Ba2Ir3RhGa10 (Cm)

This crystal was built from BaIr2Ga5 (Immm) by replacing 25% of the Ir by Rh in an ordered pattern.

How was it computed?
We optimised the atoms and lattice with plane-wave r2SCAN in our DFT code, keeping the symmetry. For comparison we relaxed it with the hybrid HSE06 (our DFT code) and PBEsol (our DFT code).

Computing times, on virtual CPUs of a shared AMD EPYC server
Method | k-points | One run
r2SCAN (our DFT code) | 5×5×4 | 1.8 min on 2 CPUs
r2SCAN (GPAW) | 5×5×4 | not given
PBEsol (our DFT code) | 5×5×4 | 2.8 min on 1 CPU
r2SCAN+SOC (our DFT code) | 5×5×4 | 1.9 min on 6 CPUs
HSE06 (our DFT code) | 5×5×4 | 1.9 min on 8 CPUs
PBEsol+DMFT (w2dynamics) | 6×6×4 | not given
One run is the wall time to compute the 16-atom cell from scratch, at fixed geometry with those k-points, plus any analysis of its bands, orbitals and charges, which differs between methods. DMFT's k-points and times are for primitive cells, which can have fewer atoms, and one run covers its bands and all the iterations of its loop.

A machine-learned potential finds that this structure, once disturbed, distorts and gains at least 5 meV per atom. HSE06 tends to make a metal's bands too wide and its moments too large, so a GGA is often nearer to measurement. The density of states is a broadened average over interpolated bands, and can be 20% or more from the value at the Fermi level itself. The k-mesh alone can make changes of about 3% in the density of states, so its trend here is hardly resolved.

Where are the atoms?
The crystal is monoclinic (Cm). Its primitive cell in fractional coordinates:
a, b, c = 6.805, 6.805, 8.441 Å; α, β, γ = 71.93°, 71.93°, 63.34°
Ga 0.503 0.503 0.0158
Ga 0.4992 0.4992 0.4867
Ga 0.8645 0.4742 0.1646
Ga 0.8643 0.48 0.6643
Ga 0.1342 0.52 0.8367
Ga 0.134 0.5249 0.3346
Ga 0.48 0.8643 0.6643
Ga 0.4742 0.8645 0.1646
Ga 0.5249 0.134 0.3346
Ga 0.52 0.1342 0.8367
Ba 0.9985 0.9985 0.0014
Ba 0.0019 0.0019 0.4982
Rh 0.7188 0.7188 0.8894
Ir 0.7167 0.7167 0.3918
Ir 0.284 0.284 0.1071
Ir 0.2818 0.2818 0.6095

What is known of its stability?
At 0 K, the machine-learned potential MACE-MPA-0 finds a vibration that is very soft or unstable.

What does the calculation predict?
Formation energy (eV/atom): r2SCAN gives −0.572, HSE06 gives −0.616, PBEsol gives −0.515
Volume per atom (Å³): r2SCAN gives 20.33, HSE06 gives 20.39, PBEsol gives 19.31
Density of states within 0.4 eV of E_F (states/eV per atom): r2SCAN gives 0.42, HSE06 gives 0.36, PBEsol gives 0.45

It has no band gap in r2SCAN, and the states at the Fermi level are mainly Ga p and Ir d. It has none in HSE06 either. Dynamical mean-field theory (PBEsol+DMFT in w2dynamics; U = 4.5 eV and J = 0.67 eV on Rh d) describes the paramagnet at 600 K. Such results depend on U and J. The paramagnet is a Fermi liquid. It has a mass enhancement of 1.0 and no large unscreened d moment.